Relaxed structures: HfN

In HfN, a fraction x of the N atoms was replaced by C. Every composition used one cell of 8 atoms with 4 of these sites, and the atoms and the lattice relaxed.

Hf4CN3 (Pm-3m), relaxed in LDA (VASP):
{"group": "Pm-3m", "cell": {"a": 4.493}, "sites": [["C", "1b", 0.5, 0.5, 0.5], ["Hf", "1a", 0, 0, 0], ["Hf", "3c", 0, 0.5, 0.5], ["N", "3d", 0, 0, 0.5]]}

Hf2CN (P4/mmm), relaxed in LDA (VASP):
{"group": "P4/mmm", "cell": {"a": 3.198, "c": 4.52}, "sites": [["C", "1b", 0, 0, 0.5], ["Hf", "1a", 0, 0, 0], ["Hf", "1d", 0.5, 0.5, 0.5], ["N", "1c", 0.5, 0.5, 0]]}

Hf4C3N (Pm-3m), relaxed in LDA (VASP):
{"group": "Pm-3m", "cell": {"a": 4.551}, "sites": [["C", "3c", 0, 0.5, 0.5], ["Hf", "1b", 0.5, 0.5, 0.5], ["Hf", "3d", 0, 0, 0.5], ["N", "1a", 0, 0, 0]]}
